Relaxed structures: TiAg3

In TiAg3, every Ag atom was replaced by Al, Co or Ni. Each began in the structure of TiAg3, and the atoms and the lattice relaxed within its symmetry.

TiAg3 (Fm-3m), unstable to distortion according to a learned potential, relaxed in LDA (GPAW):
{"group": "Fm-3m", "cell": {"a": 6.334}, "sites": [["Ag", "4b", 0, 0, 0.5], ["Ag", "8c", 0.25, 0.25, 0.25], ["Ti", "4a", 0, 0, 0]]}

TiAl3 (Fm-3m), unstable to distortion according to a learned potential, relaxed in r2SCAN (VASP):
{"group": "Fm-3m", "cell": {"a": 6.34}, "sites": [["Al", "4b", 0, 0, 0.5], ["Al", "8c", 0.25, 0.25, 0.25], ["Ti", "4a", 0, 0, 0]]}

TiAl3 (Fm-3m), unstable to distortion according to a learned potential, relaxed in PBEsol (VASP):
{"group": "Fm-3m", "cell": {"a": 6.341}, "sites": [["Al", "4b", 0, 0, 0.5], ["Al", "8c", 0.25, 0.25, 0.25], ["Ti", "4a", 0, 0, 0]]}

TiAl3 (Fm-3m), unstable to distortion according to a learned potential, relaxed in LDA (GPAW):
{"group": "Fm-3m", "cell": {"a": 6.283}, "sites": [["Al", "4b", 0, 0, 0.5], ["Al", "8c", 0.25, 0.25, 0.25], ["Ti", "4a", 0, 0, 0]]}

TiCo3 (Fm-3m), spin-polarized, unstable to distortion according to a learned potential, relaxed in r2SCAN (VASP):
{"group": "Fm-3m", "cell": {"a": 5.781}, "sites": [["Co", "4b", 0, 0, 0.5], ["Co", "8c", 0.25, 0.25, 0.25], ["Ti", "4a", 0, 0, 0]]}

TiCo3 (Fm-3m), spin-polarized, unstable to distortion according to a learned potential, relaxed in PBEsol (VASP):
{"group": "Fm-3m", "cell": {"a": 5.664}, "sites": [["Co", "4b", 0, 0, 0.5], ["Co", "8c", 0.25, 0.25, 0.25], ["Ti", "4a", 0, 0, 0]]}

TiCo3 (Fm-3m), spin-polarized, unstable to distortion according to a learned potential, relaxed in LDA (GPAW):
{"group": "Fm-3m", "cell": {"a": 5.614}, "sites": [["Co", "4b", 0, 0, 0.5], ["Co", "8c", 0.25, 0.25, 0.25], ["Ti", "4a", 0, 0, 0]]}

TiNi3 (Fm-3m), unstable to distortion according to a learned potential, relaxed in PBEsol (VASP):
{"group": "Fm-3m", "cell": {"a": 5.68}, "sites": [["Ni", "4b", 0, 0, 0.5], ["Ni", "8c", 0.25, 0.25, 0.25], ["Ti", "4a", 0, 0, 0]]}

TiNi3 (Fm-3m), unstable to distortion according to a learned potential, relaxed in LDA (GPAW):
{"group": "Fm-3m", "cell": {"a": 5.622}, "sites": [["Ni", "4b", 0, 0, 0.5], ["Ni", "8c", 0.25, 0.25, 0.25], ["Ti", "4a", 0, 0, 0]]}
